Crystal record: ZrTaNb4N6 (C2/m)

The starting structure is that of NbN (Fm-3m), with 1/6 of the Nb replaced by Ta and 1/6 of the Nb replaced by Zr in one ordered arrangement.

VASP relaxed the cell in r2SCAN, with PBE PAW potentials (N, Zr_sv, Nb_sv, Ta_pv), a 520 eV cutoff, Gaussian smearing of 0.1 eV. A copy was also relaxed with PBEsol (VASP) and the machine-learned potential PET-OMat-S.

Computing times, on virtual CPUs of a shared server
Method | k-points | One run
r2SCAN (VASP) | 10×6×10 | not given
r2SCAN (GPAW) | 10×6×10 | 70 min on 8 CPUs
PBEsol (VASP) | 10×6×10 | not given
PET-OMat-S | n/a | under 1 s on 1 CPU
One run is the wall time to compute the 12-atom cell from scratch, at fixed geometry with those k-points, plus any analysis of its bands, orbitals and charges, which differs between methods.

A machine-learned potential finds that this structure, once disturbed, distorts and gains at least 18 meV per atom. The density of states is a broadened average over interpolated bands, and can be 20% or more from the value at the Fermi level itself. The k-mesh alone can make changes of about 3% in the density of states, so its trend here is hardly resolved.

The crystal is monoclinic (C2/m). Its primitive cell in fractional coordinates:
a, b, c = 3.132, 5.435, 8.406 Å; α, β, γ = 110.06°, 100.74°, 90°
N 0.0866 0.2618 0.1731
N 0.7404 0.2492 0.4809
N 0.4232 0.2531 0.8464
N 0.5768 0.7469 0.1536
N 0.2596 0.7508 0.5191
N 0.9134 0.7382 0.8269
Zr 0.5 0 0
Nb 0.1671 0.9725 0.3341
Nb 0.8329 0.0275 0.6659
Nb 0.6668 0.5348 0.3336
Nb 0.3332 0.4652 0.6664
Ta 0 0.5 0

Property | Method and value
Formation energy (eV/atom) | PBEsol gives −1.342, PET-OMat-S gives −1.104
Volume per atom (Å³) | r2SCAN gives 10.98, PBEsol gives 10.72, PET-OMat-S gives 11.21
Bulk modulus (GPa) | PET-OMat-S gives 276
Density of states within 0.4 eV of E_F (states/eV per atom) | r2SCAN gives 0.29, PBEsol gives 0.32

It has no band gap in r2SCAN, and the states at the Fermi level are mainly Nb d.

At 0 K, PET-OMat-S finds it unstable, with imaginary vibration at the zone centre (down to 34i cm⁻¹).